Crystal record: AuAg2Ga (P-6m2)

AuAg2Ga was modelled from AuAg2In (P-6m2; itself made from Ag3In by substitution) by replacing In by Ga.

We optimised the atoms and lattice with plane-wave PBEsol, keeping the symmetry. For comparison we relaxed it with the machine-learned potential PET-OMat-S.

Computing times, on virtual CPUs of a shared Intel Xeon (Granite Rapids) server
Method | k-points | One run
PBEsol | 13×13×4 | 38 s on 1 CPU
PET-OMat-S | n/a | under 1 s on 1 CPU
One run is the wall time to compute the 4-atom cell from scratch, at fixed geometry with those k-points, plus any analysis of its bands, orbitals and charges, which differs between methods.

The plasma energy is the unscreened one, from the bands' slopes on the Fermi surface, which was sampled on a fine grid of its own, and not on the k-mesh. It is not the plasmon's energy, which is shifted by transitions between bands. Among metals that have been measured, Drude fits to optical data mostly come within 10% of such values for simple and noble metals. They are up to about 40% lower for transition metals and their compounds, and lower still for strongly correlated ones. The mean over directions is a root mean square. Spin-orbit coupling can matter with Au: in tests on metals with 5d elements, it lowered the plasma energy by 5% typically and 17% at most. The resistivity is only the part that phonons cause in a perfect, ordered crystal, by the Boltzmann equation with harmonic phonons and no thermal expansion. In tests, half of 39 compounds measured 1.2 to 2 times PBEsol's, in part from their defects. A third measured more, carbides often several times as much, and a few somewhat less. Spin-orbit coupling is left out, and can matter with Au: in tests with Ta, W, Re, Ir and Pt, leaving it out put the resistivity 4 to 36% low. The mean over directions is the inverse of the mean conductivity, and is near a polycrystal's value.

The crystal is hexagonal (P-6m2). Its primitive cell in POSCAR format:
AuAg2Ga
1.0
2.9029 0 0
-1.4515 2.514 0
0 0 9.0828
Ag Ga Au
2 1 1
Direct
0.3333 0.6667 0.2402
0.3333 0.6667 0.7598
0 0 0
0 0 0.5

Method | Formation energy (eV/atom) | Volume per atom (Å³) | Resistivity from phonons at 300 K (mean over directions), in μΩ cm | Drude plasma energy (mean over directions), in eV
PBEsol | −0.045 | 16.57 | 6.36 | 7.07
PET-OMat-S | −0.042 | 17.72 | n/a | n/a

It has no band gap in PBEsol.

At 0 K, PBEsol finds no imaginary vibration in a supercell of 72 atoms.